TiMoAgAl (F-43m)

This crystal was built from TiMoCuAl (F-43m; itself made from Ti2MoAl by substitution) by replacing Cu by Ag.

The geometry is from PBEsol (VASP, 500 eV cutoff) under symmetry constraints. Single-point runs followed with rSCAN (GPAW). Values from the machine-learned potential SevenNet-l3i5 and PBE (GPAW) follow a separate relaxation.

Computing times, on virtual CPUs of a shared server
Method | k-points | One run
PBEsol (VASP) | 10×10×10 | not given
PBE (GPAW) | 10×10×10 | 73 s on 2 CPUs
rSCAN (GPAW) | 10×10×10 | 2.6 min on 2 CPUs
SevenNet-l3i5 | n/a | under 1 s on 1 CPU
One run is the wall time to compute the 4-atom cell from scratch, at fixed geometry with those k-points, plus any analysis of its bands, orbitals and charges, which differs between methods.

A machine-learned potential finds that this structure, once disturbed, distorts and gains at least 242 meV per atom. The density of states is a broadened average over interpolated bands, and can be 20% or more from the value at the Fermi level itself. The Fermi velocity is from interpolated bands, which at times puts it 10 to 20% too low.

data_TiMoAgAl
_symmetry_space_group_name_H-M 'F-43m'
_symmetry_Int_Tables_number 216
_cell_length_a 6.348
_cell_length_b 6.348
_cell_length_c 6.348
_cell_angle_alpha 90
_cell_angle_beta 90
_cell_angle_gamma 90
loop_
_atom_site_label
_atom_site_fract_x
_atom_site_fract_y
_atom_site_fract_z
Al1 0 0 0.5
Ti1 0.25 0.25 0.75
Ag1 0.25 0.25 0.25
Mo1 0 0 0

Property | Method and value
Formation energy (eV/atom) | PBEsol gives 0.280, SevenNet-l3i5 gives 0.083, PBE gives 0.284
Volume per atom (Å³) | PBEsol gives 15.99, SevenNet-l3i5 gives 16.69, PBE gives 16.60
Density of states at E_F (states/eV per atom) | PBEsol gives 1.31, rSCAN gives 1.03, PBE gives 1.32
Mean Fermi velocity (10⁵ m/s) | PBEsol gives 2.1, rSCAN gives 2.3, PBE gives 2.0

It has no band gap in PBEsol, and the states at the Fermi level are mainly Mo d and Ti d.

At 0 K, SevenNet-l3i5 finds it unstable against strain. In PBEsol it is unstable against its elements.